Relaxed structures: BaSrO2

One point defect at a time was put into strained BaSrO2: O vacancy; Ba-on-Sr antisite; Sr-on-Ba antisite. The perfect cell has 36 atoms. Its lattice was held, and the atoms relaxed.

A neutral O vacancy in BaSrO2 (C2/m), under -3.6% of biaxial strain in the (11-20) plane ({110} on the underlying cubic axes), 36-atom cell, spin-polarized, relaxed in PBEsol (VASP):
35
Lattice="5.2672 2.9598 -5.7796 -5.2672 -2.9598 -5.7796 -8.3891 5.9254 0" pbc="T T T"
O -5.15 1.495 -9.642
O -3.242 4.386 -9.6
O -4.076 -1.406 -7.706
Sr -10.497 2.977 -7.706
Sr -4.281 3.024 -7.706
O -6.236 4.483 -7.706
Ba -8.335 5.914 -7.706
O -4.279 7.368 -7.706
Sr -9.456 0.012 -5.786
O -11.456 1.517 -5.768
O -5.15 1.495 -5.77
O 1.139 1.506 -5.794
Ba -7.373 2.958 -5.762
O -9.53 4.448 -5.784
O -3.242 4.386 -5.812
O 3.079 4.41 -5.76
Sr -5.228 5.92 -5.775
Sr -3.178 -0.066 -5.674
Ba -1.015 3.008 -5.718
Sr 2.089 2.894 -3.958
Ba -6.283 0.048 -3.914
O -2.188 1.45 -3.872
Sr -10.495 2.96 -3.858
O -6.189 4.477 -3.865
Ba -2.106 5.918 -3.87
O -4.128 -1.453 -3.838
Sr -4.189 2.971 -3.847
Ba -8.387 5.912 -3.834
O -4.262 7.408 -3.849
Sr -3.149 0.009 -1.927
O -5.171 1.477 -1.927
Ba -7.334 2.968 -1.927
Ba -1.029 2.954 -1.927
O -3.219 4.423 -1.927
Ba -8.387 5.912 -0.019

A neutral Ba-on-Sr antisite in BaSrO2 (C2/m), under -3.6% of biaxial strain in the (11-20) plane ({110} on the underlying cubic axes), 36-atom cell, relaxed in PBEsol (VASP):
{"group": "C2/m", "cell": {"a": 12.084, "b": 11.559, "c": 10.271, "beta": 115.43}, "sites": [["Ba", "2a", 0, 0, 0], ["Ba", "2c", 0, 0, 0.5], ["Ba", "4g", 0, 0.3335, 0], ["Ba", "4i", 0.1655, 0.5, 0.3328], ["Ba", "8j", 0.1659, 0.1669, 0.3317], ["O", "4i", 0.0111, 0, 0.7561], ["O", "4i", 0.1614, 0.5, 0.5861], ["O", "4i", 0.1722, 0.5, 0.0808], ["O", "8j", 0.0062, 0.3351, 0.7475], ["O", "8j", 0.1651, 0.1739, 0.5894], ["O", "8j", 0.1734, 0.1676, 0.0807], ["Sr", "4h", 0, 0.3355, 0.5], ["Sr", "4i", 0.1674, 0.5, 0.834], ["Sr", "8j", 0.1679, 0.1678, 0.8352]]}

A neutral Sr-on-Ba antisite in BaSrO2 (C2/m), under -3.6% of biaxial strain in the (11-20) plane ({110} on the underlying cubic axes), 36-atom cell, relaxed in PBEsol (VASP):
{"group": "C2/m", "cell": {"a": 12.084, "b": 11.559, "c": 10.271, "beta": 115.43}, "sites": [["Ba", "4g", 0, 0.3315, 0], ["Ba", "4i", 0.1648, 0.5, 0.3322], ["Ba", "8j", 0.1667, 0.1661, 0.3322], ["O", "4i", 0.0056, 0, 0.7539], ["O", "4i", 0.1602, 0.5, 0.5853], ["O", "4i", 0.1729, 0.5, 0.0807], ["O", "8j", 0.0078, 0.3321, 0.748], ["O", "8j", 0.1602, 0.1649, 0.5868], ["O", "8j", 0.1667, 0.1605, 0.0776], ["Sr", "2a", 0, 0, 0], ["Sr", "2c", 0, 0, 0.5], ["Sr", "4h", 0, 0.3327, 0.5], ["Sr", "4i", 0.169, 0.5, 0.8346], ["Sr", "8j", 0.1655, 0.1646, 0.8341]]}
